Computed properties of Cs2SnP2 (Ibam)

Cs2SnP2 was modelled from Cs2GeP2 (Ibam) by replacing Ge by Sn.

How was it computed?
The geometry is from r2SCAN (our DFT code, 500 eV cutoff) under symmetry constraints. Values from the hybrid HSE06 (our DFT code) follow a separate relaxation.

Computing times, on virtual CPUs of a shared AMD EPYC server
Method | k-points | One run
r2SCAN (our DFT code) | 5×5×5 | 78 s on 1 CPU
r2SCAN+SOC (our DFT code) | 5×5×5 | 71 s on 2 CPUs
MS-PBEl (VASP) | 5×5×5 | not given
DD-r2SCANH+SOC (our DFT code) | 3×3×3 | 3.2 min on 8 CPUs
HSE06 (our DFT code) | 3×3×3 | 55 s on 2 CPUs
One run is the wall time to compute the 10-atom cell from scratch, at fixed geometry with those k-points, plus any analysis of its bands, orbitals and charges, which differs between methods. One run of DD-r2SCANH+SOC (our DFT code) leaves out the run for its permittivity. Semilocal runs correct the energies, forces and stresses of HSE06 (our DFT code) for a coarse k-mesh, and a single run's time leaves them out.

The formation energy's elemental references include orthorhombic P. The HSE06 k-mesh is coarse, which can put its gap about 0.05 eV off.

What does the calculation predict?
Property | Method and value
Band gap (eV) | r2SCAN gives 1.62, HSE06 gives 2.07
Formation energy (eV/atom) | r2SCAN gives −0.518, HSE06 gives −0.436
Volume per atom (Å³) | r2SCAN gives 37.76, HSE06 gives 37.77
Mean static permittivity | r2SCAN gives 10.5

In r2SCAN the gap is indirect; the valence edge is mainly P p; the conduction edge is mainly P p and Sn s. Local-orbital LDA in the program SIESTA disagrees on the volume per atom, giving 34.48 Å³. LDA in the program GPAW disagrees on the volume per atom, giving 34.57 Å³.

What is known of its stability?
At 0 K, r2SCAN finds no imaginary vibration at the zone centre, though the machine-learned potential MACE-MPA-0+D3(BJ) finds almost no stiffness against one strain.

Where are the atoms?
The crystal is orthorhombic (Ibam). Its primitive cell in JSON:
{"lattice_angstrom": [[-3.3911, 7.2505, -3.8391], [-3.3911, -7.2505, 3.8391], [3.3911, 7.2505, 3.8391]], "species": ["P", "P", "P", "P", "Sn", "Sn", "Cs", "Cs", "Cs", "Cs"], "fractional": [[0.5951, 0.671, 0.2661], [0.4049, 0.329, 0.7339], [0.9049, 0.171, 0.0759], [0.0951, 0.829, 0.9241], [0.75, 0.75, 0.0], [0.25, 0.25, 0.0], [0.8516, 0.6578, 0.5094], [0.1484, 0.3422, 0.4906], [0.6484, 0.1578, 0.8063], [0.3516, 0.8422, 0.1937]]}